Crystal record: Fe2Co2Al3Si (P4mm)

This crystal was derived from Fe4Al3Si (P4/mmm) by making a 2 + 2 superlattice of Fe and Co (001) planes (on the ordered crystal's own axes).

Method
The geometry is from PBEsol (VASP, 450 eV cutoff) under symmetry constraints. Values from the machine-learned potential MACE-MPA-0 follow a separate relaxation.

Computing times, on virtual CPUs of a shared AMD EPYC server
Method | k-points | One run
PBEsol (VASP) | 14×14×4 | not given
MGGAC (VASP) | 14×14×4 | not given
MACE-MPA-0 | n/a | under 1 s on 1 CPU
PBEsol+DMFT (w2dynamics) | 12×12×4 | 12 min on 16 CPUs
One run is the wall time to compute the 8-atom cell from scratch, at fixed geometry with those k-points, plus any analysis of its bands, orbitals and charges, which differs between methods. DMFT's k-points and times are for primitive cells, which can have fewer atoms, and one run covers its bands and all the iterations of its loop.

The anisotropy is the energy with the spins across an axis, as a mean over such directions, less that with them along it. Here that axis is the crystal's main axis of symmetry. It is the spin-orbit part alone, with no dipolar or shape energy, for a perfectly ordered crystal at 0 K, from the magnetic force theorem on a finer k-mesh than the one listed (in the first method, 23×23×6). In tests on 17 metals, PBEsol gave the measured sign for 16, but came within a factor of two for only 10. Bulk Fe2Co2Al3Si (2 + 2 superlattice) was computed with parallel spins. At its relaxed geometry under PBEsol, one antiparallel start ends within 15 meV per magnetic atom, so the true order is left open.

Properties
Formation energy (eV/atom): PBEsol gives −0.566, MACE-MPA-0 gives −0.499
Spin moment per atom (μB): PBEsol gives 0.06
Volume per atom (Å³): PBEsol gives 11.05, MACE-MPA-0 gives 11.20
Magnetocrystalline anisotropy (positive for an easy axis), in meV/atom: PBEsol gives −0.006

It has no band gap in PBEsol, and the states at the Fermi level are mainly Fe d and Co d. Dynamical mean-field theory (PBEsol+DMFT in w2dynamics; U = 7.3 eV and J = 0.88 eV on Co d; U = 6.6 eV and J = 0.82 eV on Fe d) describes the paramagnet at 600 K. Such results depend on U and J. The paramagnet is a Fermi liquid. It has a mass enhancement of 1.5 and no large unscreened d moment.

Stability
At 0 K, MACE-MPA-0 finds no imaginary vibration in a supercell of 32 atoms.

Structure
The crystal is tetragonal (P4mm). Its primitive cell in POSCAR format:
Fe2Co2Al3Si
1.0
2.8023 0 0
0 2.8023 0
0 0 11.2605
Al Si Co Fe
3 1 2 2
Direct
0.5 0.5 0.9991
0.5 0.5 0.2518
0.5 0.5 0.7473
0.5 0.5 0.5037
0 0 0.129
0 0 0.3825
0 0 0.8737
0 0 0.6128